Relaxed structures: V2SiO5

A uniaxial stress strained V2SiO5 along [001]. Positive strain is tensile. Indices refer to the conventional cell of the ordered crystal (I41/amd). The atoms and the rest of the lattice relaxed, so that the only stress is the imposed one.

V2SiO5 (I41/amd), -1.5% uniaxial strain along [001], spin-polarized, relaxed in r2SCAN:
{"group": "I4_1/amd", "origin": 2, "cell": {"a": 5.383, "c": 12.233}, "sites": [["O", "4a", 0, 0.25, 0.875], ["O", "16h", 0, 0.0076, 0.6938], ["Si", "4b", 0, 0.25, 0.375], ["V", "8c", 0, 0, 0]]}

V2SiO5 (I41/amd), -1.5% uniaxial strain along [001], spin-polarized, relaxed in PBEsol:
{"group": "I4_1/amd", "origin": 2, "cell": {"a": 5.345, "c": 12.181}, "sites": [["O", "4a", 0, 0.25, 0.875], ["O", "16h", 0, 0.0075, 0.6956], ["Si", "4b", 0, 0.25, 0.375], ["V", "8c", 0, 0, 0]]}

V2SiO5 (I41/amd), -3% uniaxial strain along [001], spin-polarized, relaxed in r2SCAN:
{"group": "I4_1/amd", "origin": 2, "cell": {"a": 5.403, "c": 12.046}, "sites": [["O", "4a", 0, 0.25, 0.875], ["O", "16h", 0, 0.0081, 0.6936], ["Si", "4b", 0, 0.25, 0.375], ["V", "8c", 0, 0, 0]]}

V2SiO5 (I41/amd), -3% uniaxial strain along [001], spin-polarized, relaxed in PBEsol:
{"group": "I4_1/amd", "origin": 2, "cell": {"a": 5.367, "c": 11.995}, "sites": [["O", "4a", 0, 0.25, 0.875], ["O", "16h", 0, 0.008, 0.6955], ["Si", "4b", 0, 0.25, 0.375], ["V", "8c", 0, 0, 0]]}

V2SiO5 (I41/amd), -4.5% uniaxial strain along [001], spin-polarized, relaxed in r2SCAN:
{"group": "I4_1/amd", "origin": 2, "cell": {"a": 5.425, "c": 11.86}, "sites": [["O", "4a", 0, 0.25, 0.875], ["O", "16h", 0, 0.0087, 0.6934], ["Si", "4b", 0, 0.25, 0.375], ["V", "8c", 0, 0, 0]]}

V2SiO5 (I41/amd), -4.5% uniaxial strain along [001], spin-polarized, relaxed in PBEsol:
{"group": "I4_1/amd", "origin": 2, "cell": {"a": 5.389, "c": 11.81}, "sites": [["O", "4a", 0, 0.25, 0.875], ["O", "16h", 0, 0.0086, 0.6954], ["Si", "4b", 0, 0.25, 0.375], ["V", "8c", 0, 0, 0]]}

V2SiO5 (I41/amd), -4.5% uniaxial strain along [001], other dimensions held, spin-polarized, relaxed in r2SCAN:
{"group": "I4_1/amd", "origin": 2, "cell": {"a": 5.363, "c": 11.86}, "sites": [["O", "4b", 0, 0.25, 0.375], ["O", "16h", 0, 0.0084, 0.1939], ["Si", "4a", 0, 0.25, 0.875], ["V", "8d", 0, 0, 0.5]]}

V2SiO5 (I41/amd), -4.5% uniaxial strain along [001], other dimensions held, spin-polarized, relaxed in PBEsol:
{"group": "I4_1/amd", "origin": 2, "cell": {"a": 5.324, "c": 11.81}, "sites": [["O", "4a", 0, 0.25, 0.875], ["O", "16h", 0, 0.008, 0.6961], ["Si", "4b", 0, 0.25, 0.375], ["V", "8c", 0, 0, 0]]}
